Relaxed structures: Sn2Ge2SSe3

In Sn2Ge2SSe3 at 4 GPa, every Sn atom was replaced by Cu, Pt or Pb. Each began in the structure of Sn2Ge2SSe3, and the atoms and the lattice relaxed at 4 GPa within its symmetry.

Sn2Ge2SSe3 (I4/mmm), at 4 GPa, relaxed in LDA (GPAW):
{"group": "I4/mmm", "cell": {"a": 5.553, "c": 11.156}, "sites": [["Ge", "4e", 0, 0, 0.2437], ["S", "2a", 0, 0, 0], ["Se", "2b", 0, 0, 0.5], ["Se", "4d", 0, 0.5, 0.25], ["Sn", "4c", 0, 0.5, 0]]}

Cu2Ge2SSe3 (I4/mmm), at 4 GPa, relaxed in r2SCAN (VASP):
{"group": "I4/mmm", "cell": {"a": 5.245, "c": 10.206}, "sites": [["Cu", "4c", 0, 0.5, 0], ["Ge", "4e", 0, 0, 0.2404], ["S", "2a", 0, 0, 0], ["Se", "2b", 0, 0, 0.5], ["Se", "4d", 0, 0.5, 0.25]]}

Cu2Ge2SSe3 (I4/mmm), at 4 GPa, relaxed in PBEsol (VASP):
{"group": "I4/mmm", "cell": {"a": 5.197, "c": 10.129}, "sites": [["Cu", "4c", 0, 0.5, 0], ["Ge", "4e", 0, 0, 0.2406], ["S", "2a", 0, 0, 0], ["Se", "2b", 0, 0, 0.5], ["Se", "4d", 0, 0.5, 0.25]]}

Pt2Ge2SSe3 (I4/mmm), at 4 GPa, relaxed in r2SCAN (VASP):
{"group": "I4/mmm", "cell": {"a": 5.277, "c": 10.384}, "sites": [["Ge", "4e", 0, 0, 0.2416], ["Pt", "4c", 0, 0.5, 0], ["S", "2a", 0, 0, 0], ["Se", "2b", 0, 0, 0.5], ["Se", "4d", 0, 0.5, 0.25]]}

Pt2Ge2SSe3 (I4/mmm), at 4 GPa, relaxed in PBEsol (VASP):
{"group": "I4/mmm", "cell": {"a": 5.236, "c": 10.304}, "sites": [["Ge", "4e", 0, 0, 0.2415], ["Pt", "4c", 0, 0.5, 0], ["S", "2a", 0, 0, 0], ["Se", "2b", 0, 0, 0.5], ["Se", "4d", 0, 0.5, 0.25]]}

Pb2Ge2SSe3 (I4/mmm), at 4 GPa, relaxed in r2SCAN (VASP):
{"group": "I4/mmm", "cell": {"a": 5.758, "c": 11.574}, "sites": [["Ge", "4e", 0, 0, 0.2434], ["Pb", "4c", 0, 0.5, 0], ["S", "2a", 0, 0, 0], ["Se", "2b", 0, 0, 0.5], ["Se", "4d", 0, 0.5, 0.25]]}

Pb2Ge2SSe3 (I4/mmm), at 4 GPa, relaxed in PBEsol (VASP):
{"group": "I4/mmm", "cell": {"a": 5.696, "c": 11.448}, "sites": [["Ge", "4e", 0, 0, 0.2435], ["Pb", "4c", 0, 0.5, 0], ["S", "2a", 0, 0, 0], ["Se", "2b", 0, 0, 0.5], ["Se", "4d", 0, 0.5, 0.25]]}

Pb2Ge2SSe3 (I4/mmm), at 4 GPa, relaxed in LDA (GPAW):
{"group": "I4/mmm", "cell": {"a": 5.645, "c": 11.344}, "sites": [["Ge", "4e", 0, 0, 0.2436], ["Pb", "4c", 0, 0.5, 0], ["S", "2a", 0, 0, 0], ["Se", "2b", 0, 0, 0.5], ["Se", "4d", 0, 0.5, 0.25]]}

Pb2Ge2SSe3 (I4/mmm), at 4 GPa, relaxed in SCAN (GPAW):
{"group": "I4/mmm", "cell": {"a": 5.737, "c": 11.526}, "sites": [["Ge", "4e", 0, 0, 0.2438], ["Pb", "4c", 0, 0.5, 0], ["S", "2a", 0, 0, 0], ["Se", "2b", 0, 0, 0.5], ["Se", "4d", 0, 0.5, 0.25]]}
